Relaxed structures: GeSi3

Shear strain was applied to GeSi3 between [001] and [100]. The strain is the decrease of the right angle between them, in hundredths of a radian. Indices refer to the conventional cell of the ordered crystal (Pmc21). On the hexagonal axes of the simpler crystal in which Si and Ge aren't told apart, [001] is of the type <0001> and [100] is of the type <11-20>. Only the atoms relaxed in the strained cells.

GeSi3 (Pmc21), relaxed in r2SCAN (VASP):
{"group": "Pmc2_1", "cell": {"a": 3.867, "b": 6.693, "c": 6.392}, "sites": [["Ge", "2a", 0, 0.3324, 0.9367], ["Si", "2a", 0, 0.3293, 0.5594], ["Si", "2b", 0.5, 0.1629, 0.0666], ["Si", "2b", 0.5, 0.1656, 0.4372]]}

GeSi3 (Pmc21), relaxed in PBEsol (VASP):
{"group": "Pmc2_1", "cell": {"a": 3.865, "b": 6.686, "c": 6.381}, "sites": [["Ge", "2a", 0, 0.3322, 0.9367], ["Si", "2a", 0, 0.3295, 0.5593], ["Si", "2b", 0.5, 0.1628, 0.0666], ["Si", "2b", 0.5, 0.1657, 0.4373]]}

GeSi3 (Pmc21), relaxed in MS2 (VASP):
{"group": "Pmc2_1", "cell": {"a": 3.851, "b": 6.67, "c": 6.37}, "sites": [["Ge", "2a", 0, 0.3332, 0.9356], ["Si", "2a", 0, 0.3294, 0.5595], ["Si", "2b", 0.5, 0.1641, 0.0669], ["Si", "2b", 0.5, 0.1649, 0.438]]}

GeSi3 (Pmc21), relaxed in LDA (CP2K):
{"group": "Pmc2_1", "cell": {"a": 3.828, "b": 6.622, "c": 6.327}, "sites": [["Ge", "2a", 0, 0.3322, 0.9368], ["Si", "2a", 0, 0.3299, 0.5598], ["Si", "2b", 0.5, 0.1632, 0.0663], ["Si", "2b", 0.5, 0.1658, 0.4372]]}

GeSi3 (Pmc21), +2.25% shear strain between [001] and [100], relaxed in r2SCAN (VASP):
{"group": "Pc", "cell": {"a": 3.867, "b": 6.693, "c": 6.392, "beta": 91.29}, "sites": [["Ge", "2a", 0.0017, 0.3324, 0.5633], ["Si", "2a", 0.4987, 0.1629, 0.4334], ["Si", "2a", 0.5011, 0.1655, 0.0628], ["Si", "2a", 0.9985, 0.3293, 0.9405]]}

GeSi3 (Pmc21), +2.25% shear strain between [001] and [100], relaxed in PBEsol (VASP):
{"group": "Pc", "cell": {"a": 3.865, "b": 6.686, "c": 6.382, "beta": 91.29}, "sites": [["Ge", "2a", 0.0017, 0.3322, 0.5633], ["Si", "2a", 0.4985, 0.1628, 0.4334], ["Si", "2a", 0.5013, 0.1657, 0.0627], ["Si", "2a", 0.9985, 0.3295, 0.9406]]}

GeSi3 (Pmc21), +2.25% shear strain between [001] and [100], relaxed in MS2 (VASP):
{"group": "Pc", "cell": {"a": 3.851, "b": 6.67, "c": 6.371, "beta": 91.29}, "sites": [["Ge", "2a", 0.0013, 0.3328, 0.5639], ["Si", "2a", 0.4986, 0.1636, 0.4333], ["Si", "2a", 0.5014, 0.1652, 0.0624], ["Si", "2a", 0.9987, 0.3295, 0.9404]]}

GeSi3 (Pmc21), +4.5% shear strain between [001] and [100], relaxed in r2SCAN (VASP):
{"group": "Pc", "cell": {"a": 3.868, "b": 6.693, "c": 6.393, "beta": 92.58}, "sites": [["Ge", "2a", 0.0034, 0.3325, 0.5633], ["Si", "2a", 0.4974, 0.1628, 0.4333], ["Si", "2a", 0.5022, 0.1655, 0.0629], ["Si", "2a", 0.997, 0.3293, 0.9405]]}

GeSi3 (Pmc21), +4.5% shear strain between [001] and [100], relaxed in PBEsol (VASP):
{"group": "Pc", "cell": {"a": 3.866, "b": 6.686, "c": 6.383, "beta": 92.58}, "sites": [["Ge", "2a", 0.0034, 0.3323, 0.5634], ["Si", "2a", 0.4971, 0.1628, 0.4333], ["Si", "2a", 0.5025, 0.1656, 0.0627], ["Si", "2a", 0.9969, 0.3295, 0.9406]]}

GeSi3 (Pmc21), +4.5% shear strain between [001] and [100], relaxed in MS2 (VASP):
{"group": "Pc", "cell": {"a": 3.852, "b": 6.67, "c": 6.373, "beta": 92.58}, "sites": [["Ge", "2a", 0.0012, 0.3327, 0.5632], ["Si", "2a", 0.4961, 0.1631, 0.4336], ["Si", "2a", 0.504, 0.1655, 0.0631], ["Si", "2a", 0.9987, 0.3296, 0.9402]]}

GeSi3 (Pmc21), +6.75% shear strain between [001] and [100], relaxed in r2SCAN (VASP):
{"group": "Pc", "cell": {"a": 3.869, "b": 6.693, "c": 6.395, "beta": 93.87}, "sites": [["Ge", "2a", 0.005, 0.3327, 0.5635], ["Si", "2a", 0.496, 0.1628, 0.4332], ["Si", "2a", 0.5034, 0.1653, 0.063], ["Si", "2a", 0.9956, 0.3293, 0.9404]]}

GeSi3 (Pmc21), +6.75% shear strain between [001] and [100], relaxed in PBEsol (VASP):
{"group": "Pc", "cell": {"a": 3.867, "b": 6.686, "c": 6.385, "beta": 93.87}, "sites": [["Ge", "2a", 0.0054, 0.3325, 0.5635], ["Si", "2a", 0.4959, 0.1628, 0.4332], ["Si", "2a", 0.5035, 0.1654, 0.0628], ["Si", "2a", 0.9951, 0.3294, 0.9405]]}

GeSi3 (Pmc21), +6.75% shear strain between [001] and [100], relaxed in MS2 (VASP):
{"group": "Pc", "cell": {"a": 3.853, "b": 6.67, "c": 6.375, "beta": 93.87}, "sites": [["Ge", "2a", 0.0011, 0.3331, 0.563], ["Si", "2a", 0.4936, 0.1631, 0.4335], ["Si", "2a", 0.5067, 0.1653, 0.0634], ["Si", "2a", 0.9987, 0.3294, 0.9401]]}

GeSi3 (Pmc21), +6.75% shear strain between [001] and [100], relaxed in LDA (CP2K):
{"group": "Pc", "cell": {"a": 3.83, "b": 6.622, "c": 6.331, "beta": 93.87}, "sites": [["Ge", "2a", 0.005, 0.3325, 0.5635], ["Si", "2a", 0.4959, 0.1632, 0.4335], ["Si", "2a", 0.5037, 0.1655, 0.063], ["Si", "2a", 0.9954, 0.3298, 0.94]]}
